La3Au4Sn4 (Immm)

This crystal was derived from La3Ag4Sn4 (Immm) by replacing Ag by Au.

The DFT code relaxed the cell in PBEsol, with the DFT code's soft PAW datasets, plane waves to 420 eV, Gaussian smearing of 0.1 eV. That geometry also served for r2SCAN+SOC. A copy was also relaxed with the machine-learned potential PET-MAD-S 1.6.

Computing times, on virtual CPUs of a shared Intel Xeon (Granite Rapids) server
Method | k-points | One run
PBEsol | 7×7×7 | 80 s on 6 CPUs
r2SCAN+SOC | 7×7×7 | 15 min on 8 CPUs
PET-MAD-S 1.6 | n/a | under 1 s on 1 CPU
One run is the wall time to compute the 11-atom cell from scratch, at fixed geometry with those k-points, plus any analysis of its bands, orbitals and charges, which differs between methods.

The density of states is a broadened average over interpolated bands, and can be 20% or more from the value at the Fermi level itself. The k-mesh alone can make changes of about 3% in the density of states, so its trend here is hardly resolved.

The crystal is orthorhombic (Immm). Its primitive cell in POSCAR format:
La3Au4Sn4
1.0
-4.6882 0 0
0 -7.2625 0
2.3441 3.6313 7.8229
Au Sn La
4 4 3
Direct
0.3332 0.0286 0.6663
0.6668 0.9714 0.3337
0.3332 0.6378 0.6663
0.6668 0.3622 0.3337
0.2168 0.2168 0.4335
0.7832 0.7832 0.5665
0.5 0.3058 0
0.5 0.6942 0
0.8681 0.3681 0.7361
0.1319 0.6319 0.2639
0 0 0

At 0 K, PET-MAD-S 1.6 finds no imaginary vibration in a supercell of 44 atoms.

Formation energy (eV/atom): PBEsol gives −0.785, PET-MAD-S 1.6 gives −0.787
Volume per atom (Å³): PBEsol gives 24.21, PET-MAD-S 1.6 gives 25.15
Bulk modulus (GPa): PET-MAD-S 1.6 gives 72
Density of states within 0.4 eV of E_F (states/eV per atom): PBEsol gives 0.32, r2SCAN+SOC gives 0.27

It has no band gap in PBEsol.